Relaxed structures: Te4Se5

The Se and Te atoms of Te4Se5 were arranged in different patterns on the sites that they share. All patterns used one cell of 9 atoms, and the atoms and the lattice relaxed.

Te4Se5 (P1), P1 order with 89% unlike pairs, relaxed in PBEsol (VASP):
9
Lattice="-2.0467 -3.59 5.5037 4.1935 -0.0268 5.5227 -2.0947 3.6189 5.5052" pbc="T T T"
Se 1.122 -0.012 1.797
Te -0.521 0.984 3.65
Se -0.566 -0.908 5.501
Te 1.116 -0.012 7.354
Se 1.623 -2.706 9.148
Se -0.506 0.972 9.208
Te -0.487 -0.993 11.026
Te 1.539 2.605 11.025
Se 1.082 0.051 12.94

Te4Se5 (P1), P1 order with 67% unlike pairs, relaxed in PBEsol (VASP):
9
Lattice="-2.1062 -3.5986 5.4911 4.2024 -0.0448 5.5306 -2.0739 3.6045 5.4742" pbc="T T T"
Se 1.108 -0.042 1.781
Te -0.592 0.906 3.605
Se -0.435 -0.954 5.526
Se 1.071 -0.003 7.264
Se -0.398 0.896 9.071
Se 1.631 -2.638 9.164
Te -0.55 -1.026 10.889
Te 1.555 2.632 10.973
Te 1.263 -0.02 12.854

Te4Se5 (P1), P1 order with 44% unlike pairs, relaxed in PBEsol (VASP):
9
Lattice="-2.1002 -3.6324 5.4765 4.1505 -0.0438 5.5007 -2.0804 3.6676 5.4748" pbc="T T T"
Se 1.057 -0.009 1.854
Se -0.44 0.877 3.589
Te -0.454 -1.041 5.414
Se 1.114 0.067 7.303
Te 1.469 -2.565 9.105
Se -0.472 0.88 9.078
Se -0.56 -0.832 10.861
Te 1.503 2.595 10.988
Te 1.172 -0.102 12.729

Te4Se5 (P1), P1 order with 22% unlike pairs, relaxed in PBEsol (VASP):
9
Lattice="-2.1043 -3.6173 5.4635 4.1598 -0.0487 5.4842 -2.0845 3.6404 5.4535" pbc="T T T"
Se 1.07 0.036 1.853
Se -0.514 0.808 3.598
Se -0.423 -0.913 5.372
Se 1.058 0.034 7.187
Se -0.436 0.94 8.994
Te 1.549 -2.554 9.118
Te -0.681 -0.972 10.854
Te 1.526 2.565 10.971
Te 1.254 -0.145 12.755
